Computed properties of Ni3AuSn2Sb (Cm)

The starting structure is that of Ni3Sn4 (C2/m), with 1/4 of the Sn replaced by Sb and 1/4 of the Sn replaced by Au in one ordered arrangement.

Method
r2SCAN: meta-GGA DFT (our DFT code), gave the structure
HSE06: hybrid DFT (our DFT code), at the r2SCAN geometry
PBEsol: plane-wave DFT (our DFT code), relaxed for itself
MACE-MPA-0: machine-learned potential, relaxed for itself

Computing times, on virtual CPUs of a shared AMD EPYC server
Method | k-points | One run
r2SCAN (our DFT code) | 10×10×7 | 3.6 min on 1 CPU
r2SCAN (GPAW) | 10×10×7 | not given
PBEsol (our DFT code) | 10×10×7 | 2.5 min on 1 CPU
TM (VASP) | 10×10×7 | not given
r2SCAN (our DFT code, second run) | 10×10×7 | 2.3 min on 1 CPU
HSE06 (our DFT code) | 8×8×6 | 1.9 min on 8 CPUs
MACE-MPA-0 | n/a | under 1 s on 1 CPU
PBEsol+DMFT (w2dynamics) | 10×8×10 | not given
One run is the wall time to compute the 7-atom cell from scratch, at fixed geometry with those k-points, plus any analysis of its bands, orbitals and charges, which differs between methods. DMFT's k-points and times are for primitive cells, which can have fewer atoms, and one run covers its bands and all the iterations of its loop.

The properties listed below are for a state with no moment on Ni. HSE06 tends to make a metal's bands too wide and its moments too large, so a GGA is often nearer to measurement. The density of states is a broadened average over interpolated bands, and can be 20% or more from the value at the Fermi level itself. The k-mesh alone can make changes of about 3% in the density of states, so its trend here is hardly resolved.

Structure
The crystal is monoclinic (Cm). Its primitive cell in POSCAR format:
Ni3AuSn2Sb
1.0
2.0209 -6.0038 -0.0133
-2.0209 -6.0038 -0.0133
0 1.6518 -4.995
Ni Sn Sb Au
3 2 1 1
Direct
0 0 0.9791
0.2038 0.2038 0.3602
0.7897 0.7897 0.6691
0.5711 0.5711 0.3018
0.1893 0.1893 0.8489
0.4243 0.4243 0.6533
0.8219 0.8219 0.1875

Properties
Property | r2SCAN | HSE06 | PBEsol | MACE-MPA-0
Formation energy (eV/atom) | −0.137 | n/a | −0.216 | −0.178
Volume per atom (Å³) | 17.33 | n/a | 16.99 | 17.78
Bulk modulus (GPa) | n/a | n/a | n/a | 95
Density of states at E_F (states/eV per atom) | 0.45 | 0.34 | 0.47 | n/a
Highest phonon at Γ (cm⁻¹) | n/a | n/a | 239 | 205

It has no band gap in r2SCAN. It has none in HSE06 either. Dynamical mean-field theory (PBEsol+DMFT in w2dynamics; U = 8.5 eV and J = 0.93 eV on Ni d; a static U of 2 eV on Sb p) describes the paramagnet at 600 K. Such results depend on U and J, and some true Mott insulators stay metals. The paramagnet is a Fermi liquid. It has a mass enhancement of 1.2 and no large unscreened d moment.

Stability
At 0 K, PBEsol finds no imaginary vibration at the zone centre.